Monoclinic Pb3Hg3S2Se4 from first principles

This crystal was built from Cd3Zn3S2Se4 (Cm; itself made from CdSe by substitution) by replacing Cd by Pb, then replacing Zn by Hg.

We optimised the atoms and lattice with plane-wave r2SCAN in VASP, keeping the symmetry. We then ran the hybrid HSE06 (VASP) on the result. For comparison we relaxed it with PBEsol (VASP).

Computing times, on virtual CPUs of a shared Intel Xeon server
Method | k-points | One run
r2SCAN (VASP) | 6×6×2 | not given
r2SCAN (GPAW) | 6×6×2 | 25 min on 8 CPUs
PBEsol (VASP) | 6×6×2 | not given
rMS-RPBEl (VASP) | 6×6×2 | not given
mBJ (VASP) | 6×6×2 | not given
r2SCANh (VASP) | 3×3×1 | not given
HSE06 (VASP) | 3×3×1 | not given
One run is the wall time to compute the 12-atom cell from scratch, at fixed geometry with those k-points, plus any analysis of its bands, orbitals and charges, which differs between methods.

Spin-orbit coupling is left out of the properties listed below, though the crystal holds Hg and Pb. The formation energy's elemental references include the S8 molecule.

Band gap (eV): r2SCAN gives 0.63, HSE06 gives 1.01, PBEsol gives 0.32
Formation energy (eV/atom): r2SCAN gives −0.356, PBEsol gives −0.260
Volume per atom (Å³): r2SCAN gives 31.80, PBEsol gives 30.66
Harmonic-mean electron mass (m_e): r2SCAN gives 0.325, PBEsol gives 0.293
Harmonic-mean hole mass (m_e): r2SCAN gives 0.55, PBEsol gives 0.49

In r2SCAN the gap is indirect; the valence edge is mainly Se p and S p.

At 0 K, the machine-learned potential SevenNet-l3i5 finds no imaginary vibration in a supercell of 24 atoms.

The crystal is monoclinic (Cm). Its primitive cell in extended XYZ format, in Å:
12
Lattice="0 -4.3729 0 -7.9584 2.1865 -0.8461 1.6733 0 -10.7867" pbc="T T T"
S -1.608 0 -5.155
S -0.155 -2.186 -8.216
Hg -5.871 0 -10.596
Hg -5.915 0 -3.732
Hg -1.591 0 -2.567
Se -4.637 -2.186 -9.614
Se -4.088 0 -1.666
Se -0.283 -2.186 -1.576
Se -5.309 -2.186 -5.068
Pb -1.961 -2.186 -10.682
Pb 0.817 0 -6.749
Pb -2.743 -2.186 -6.434